Relaxed structures: HfSi

Films of HfSi with (11-20) faces were cut to different thicknesses. Each has the bulk's composition, and bare surfaces. The in-plane lattice was held at the bulk's, and all atoms relaxed.

The (11-20) surface of HfSi (P63/mmc), 3.7 Å film, relaxed in PBE (GPAW):
8
Lattice="6.656 0 0 0 6.4837 0 0 0 14.8693" pbc="T T F"
Si 4.992 1.291 6.328
Si 1.664 5.193 6.328
Hf 0 3.242 6.959
Hf 3.328 3.242 6.959
Hf 0 0 7.91
Hf 3.328 0 7.91
Si 1.664 1.951 8.541
Si 4.992 4.533 8.541

The (11-20) surface of HfSi (P63/mmc), 5.6 Å film, relaxed in PBE (GPAW):
12
Lattice="6.656 0 0 0 6.4837 0 0 0 16.7386" pbc="T T F"
Si 4.992 1.17 6.503
Si 1.664 5.313 6.503
Hf 0 3.242 6.693
Hf 3.328 3.242 6.693
Hf 0 0 8.369
Hf 3.328 0 8.369
Si 1.664 2.116 8.369
Si 4.992 4.368 8.369
Hf 0 3.242 10.046
Hf 3.328 3.242 10.046
Si 4.992 1.17 10.236
Si 1.664 5.313 10.236

The (11-20) surface of HfSi (P63/mmc), 7.5 Å film, relaxed in PBE (GPAW):
16
Lattice="6.656 0 0 0 6.4837 0 0 0 18.6078" pbc="T T F"
Si 4.992 1.217 6.448
Si 1.664 5.267 6.448
Hf 0 3.242 6.783
Hf 3.328 3.242 6.783
Hf 0 0 8.176
Hf 3.328 0 8.176
Si 1.664 2.136 8.49
Si 4.992 4.348 8.49
Si 4.992 1.106 10.118
Si 1.664 5.378 10.118
Hf 0 3.242 10.431
Hf 3.328 3.242 10.431
Hf 0 0 11.825
Hf 3.328 0 11.825
Si 1.664 2.025 12.16
Si 4.992 4.459 12.16

The (11-20) surface of HfSi (P63/mmc), 9.3 Å film, relaxed in PBE (GPAW):
20
Lattice="6.656 0 0 0 6.4837 0 0 0 20.4771" pbc="T T F"
Si 4.992 1.214 6.468
Si 1.664 5.27 6.468
Hf 0 3.242 6.792
Hf 3.328 3.242 6.792
Hf 0 0 8.258
Hf 3.328 0 8.258
Si 1.664 2.088 8.45
Si 4.992 4.395 8.45
Si 4.992 0.991 10.239
Hf 0 3.242 10.239
Hf 3.328 3.242 10.239
Si 1.664 5.493 10.239
Si 1.664 2.088 12.027
Si 4.992 4.395 12.027
Hf 0 0 12.219
Hf 3.328 0 12.219
Hf 0 3.242 13.685
Hf 3.328 3.242 13.685
Si 4.992 1.214 14.01
Si 1.664 5.27 14.01
